Hexagonal ThHfPd6 from first principles

This crystal was derived from ThPd3 (P63/mmc) by replacing 50% of the Th by Hf in an ordered pattern.

How was it computed?
Structure relaxed by r2SCAN in our DFT code. Relaxed separately: PBEsol (our DFT code) and the machine-learned potential MACE-MPA-0.

Computing times, on virtual CPUs of a shared Intel Xeon (Granite Rapids) server
Method | k-points | One run
r2SCAN (our DFT code) | 6×6×3 | 2.5 min on 1 CPU
r2SCAN (VASP) | 6×6×3 | not given
PBEsol (our DFT code) | 6×6×3 | 1.8 min on 1 CPU
rSCAN (VASP) | 6×6×3 | not given
MACE-MPA-0 | n/a | under 1 s on 1 CPU
One run is the wall time to compute the 16-atom cell from scratch, at fixed geometry with those k-points, plus any analysis of its bands, orbitals and charges, which differs between methods.

The density of states is a broadened average over interpolated bands, and can be 20% or more from the value at the Fermi level itself.

Where are the atoms?
The crystal is hexagonal (P63/mmc). Its primitive cell in fractional coordinates:
a, b, c = 5.751, 5.751, 9.58 Å; α, β, γ = 90°, 90°, 120°
Pd 0.1745 0.8255 0.75
Pd 0.651 0.8255 0.75
Pd 0 0.5 0
Pd 0.5 0.5 0
Pd 0.8255 0.651 0.25
Pd 0.349 0.1745 0.25
Pd 0.1745 0.349 0.75
Pd 0.5 0.5 0.5
Pd 0.5 0 0.5
Pd 0.8255 0.1745 0.25
Pd 0.5 0 0
Pd 0 0.5 0.5
Th 0 0 0.5
Th 0 0 0
Hf 0.6667 0.3333 0.75
Hf 0.3333 0.6667 0.25

What is known of its stability?
At 0 K, MACE-MPA-0 finds no imaginary vibration in a supercell of 64 atoms. Its r2SCAN energy of mixing from ThPd3 and HfPd3 in the P63/mmc structure is +33 meV/atom.

What does the calculation predict?
Property | Method and value
Formation energy (eV/atom) | r2SCAN gives −0.890, PBEsol gives −0.887, MACE-MPA-0 gives −0.870
Volume per atom (Å³) | r2SCAN gives 17.15, PBEsol gives 16.73, MACE-MPA-0 gives 17.46
Bulk modulus (GPa) | MACE-MPA-0 gives 165
Density of states within 0.4 eV of E_F (states/eV per atom) | r2SCAN gives 0.22, PBEsol gives 0.25

It has no band gap in r2SCAN.